Computed properties of HfTiN2 (P63/mmc)

The starting structure is a calculated one from the Alexandria database (agm005670232).

Structure relaxed by r2SCAN in our DFT code. Relaxed separately: PBEsol (our DFT code) and the machine-learned potential PET-OMAD-S.

Computing times, on virtual CPUs of a shared AMD EPYC server
Method | k-points | One run
r2SCAN (our DFT code) | 15×15×4 | 46 s on 1 CPU
r2SCAN (VASP) | 15×15×4 | not given
PBEsol (our DFT code) | 15×15×4 | 28 s on 1 CPU
r2SCAN+SOC (our DFT code) | 15×15×4 | 82 s on 1 CPU
mBEEF (VASP) | 15×15×4 | not given
HSE06 (our DFT code) | 14×14×4 | 32 s on 8 CPUs
PET-OMAD-S | n/a | under 1 s on 1 CPU
One run is the wall time to compute the 8-atom cell from scratch, at fixed geometry with those k-points, plus any analysis of its bands, orbitals and charges, which differs between methods.

The density of states is a broadened average over interpolated bands, and can be 20% or more from the value at the Fermi level itself.

The crystal is hexagonal (P63/mmc). Its primitive cell in fractional coordinates:
a, b, c = 3.094, 3.094, 10.311 Å; α, β, γ = 90°, 90°, 120°
N 0.3333 0.6667 0.6231
N 0.6667 0.3333 0.3769
N 0.6667 0.3333 0.1231
N 0.3333 0.6667 0.8769
Ti 0.3333 0.6667 0.25
Ti 0.6667 0.3333 0.75
Hf 0 0 0
Hf 0 0 0.5

Formation energy (eV/atom): r2SCAN gives −1.883, PBEsol gives −1.858, PET-OMAD-S gives −1.904
Volume per atom (Å³): r2SCAN gives 10.69, PBEsol gives 10.46, PET-OMAD-S gives 10.43
Bulk modulus (GPa): PBEsol gives 273, PET-OMAD-S gives 246
Density of states at E_F (states/eV per atom): r2SCAN gives 0.06, PBEsol gives 0.10
Shear modulus (GPa): PBEsol gives 187, PET-OMAD-S gives 155
Debye temperature from elasticity (K): PBEsol gives 649, PET-OMAD-S gives 591
Highest phonon at Γ (cm⁻¹): PBEsol gives 634, PET-OMAD-S gives 637

It has no band gap in r2SCAN, and the states at the Fermi level are mainly Ti d and Hf d. It has none in HSE06 either.

At 0 K, PBEsol finds no imaginary vibration at the zone centre.